Relaxed structures: SnGeTe2

In SnGeTe2, one Ge atom in 8 (site 1 of 2) was replaced by C or Sb. All runs used one cell of 32 atoms, in which the atoms and the lattice relaxed.

C substituting for Ge (site 1 of 2) in SnGeTe2 (R3m), 1 in 8, relaxed in PBEsol (VASP):
{"group": "R3", "cell": {"a": 8.548, "c": 42.834}, "sites": [["C", "3a", 0, 0, 0.2608], ["Ge", "3a", 0, 0, 0.5039], ["Ge", "9b", 0.0019, 0.4883, 0.503], ["Ge", "9b", 0.0099, 0.4815, 0.2459], ["Sn", "3a", 0, 0, 0.752], ["Sn", "3a", 0, 0, 0.9939], ["Sn", "9b", 0.0012, 0.4964, 0.7526], ["Sn", "9b", 0.0025, 0.4947, 0.9967], ["Te", "3a", 0, 0, 0.1269], ["Te", "3a", 0, 0, 0.371], ["Te", "3a", 0, 0, 0.6148], ["Te", "3a", 0, 0, 0.8707], ["Te", "9b", 0.1658, 0.8295, 0.2043], ["Te", "9b", 0.1669, 0.8312, 0.4592], ["Te", "9b", 0.1675, 0.8272, 0.7022], ["Te", "9b", 0.1852, 0.8083, 0.9453]]}

Sb substituting for Ge (site 1 of 2) in SnGeTe2 (R3m), 1 in 8, relaxed in PBEsol (VASP):
{"group": "R3m", "cell": {"a": 8.644, "c": 42.732}, "sites": [["Ge", "3a", 0, 0, 0.9995], ["Ge", "9b", 0.0041, 0.502, 0.7462], ["Ge", "9b", 0.0044, 0.5022, 0.0021], ["Sb", "3a", 0, 0, 0.7452], ["Sn", "3a", 0, 0, 0.2518], ["Sn", "3a", 0, 0, 0.4978], ["Sn", "9b", 0.0014, 0.5007, 0.4968], ["Sn", "9b", 0.0023, 0.5011, 0.2525], ["Te", "3a", 0, 0, 0.1146], ["Te", "3a", 0, 0, 0.3705], ["Te", "3a", 0, 0, 0.6266], ["Te", "3a", 0, 0, 0.8708], ["Te", "9b", 0.0017, 0.5008, 0.8709], ["Te", "9b", 0.0103, 0.5052, 0.1156], ["Te", "9b", 0.1673, 0.3345, 0.9596], ["Te", "9b", 0.1698, 0.3396, 0.7028]]}
